Relaxed structures: TaNbAsP

Films of TaNbAsP with (010) faces were cut to different thicknesses. Each has the bulk's composition, and bare surfaces. Indices refer to the conventional cell of the ordered crystal (Imm2). The in-plane lattice was held at the bulk's, and all atoms relaxed.

The (010) surface of TaNbAsP (Imm2), 5.1 Å film, relaxed in PBEsol (VASP):
12
Lattice="3.3602 0 0 0 11.4634 0 0 0 16.3876" pbc="T T F"
As 0 7.623 6.495
Nb 1.68 0.1 6.591
Ta 0 2.861 6.563
P 1.68 4.636 6.551
As 1.68 1.954 8.194
Nb 0 5.626 8.194
Ta 1.68 8.703 8.194
P 0 10.641 8.194
Nb 1.68 0.1 9.797
Ta 0 2.861 9.825
P 1.68 4.636 9.837
As 0 7.623 9.893

The (010) surface of TaNbAsP (Imm2), 6.8 Å film, relaxed in PBEsol (VASP):
16
Lattice="3.3602 0 0 0 11.4634 0 0 0 18.0814" pbc="T T F"
As 0 7.586 6.25
P 1.68 4.512 6.517
Ta 0 2.737 6.735
Nb 1.68 0.228 6.759
Ta 1.68 8.738 7.94
Nb 0 5.651 7.997
P 0 10.641 8.233
As 1.68 1.972 8.512
As 0 7.704 9.569
P 1.68 4.909 9.848
Ta 0 3.006 10.141
Nb 1.68 11.383 10.084
Nb 0 5.96 11.322
Ta 1.68 8.468 11.347
P 0 10.244 11.565
As 1.68 1.855 11.832

The (010) surface of TaNbAsP (Imm2), 10.2 Å film, relaxed in PBEsol (VASP):
24
Lattice="3.3602 0 0 0 11.4634 0 0 0 21.469" pbc="T T F"
As 0 7.618 6.323
P 1.68 4.543 6.54
Ta 0 2.751 6.64
Nb 1.68 0.134 6.71
Nb 0 5.672 8.037
Ta 1.68 8.668 8.055
P 0 10.576 8.223
As 1.68 1.957 8.37
P 1.68 4.841 9.82
As 0 7.664 9.765
Ta 0 2.975 10.013
Nb 1.68 11.429 9.981
Nb 0 5.697 11.488
Ta 1.68 8.707 11.456
P 0 10.573 11.649
As 1.68 1.933 11.704
As 0 7.689 13.099
P 1.68 4.844 13.246
Ta 0 2.936 13.414
Nb 1.68 11.403 13.432
Nb 0 5.866 14.759
Ta 1.68 8.483 14.829
P 0 10.275 14.929
As 1.68 1.887 15.146
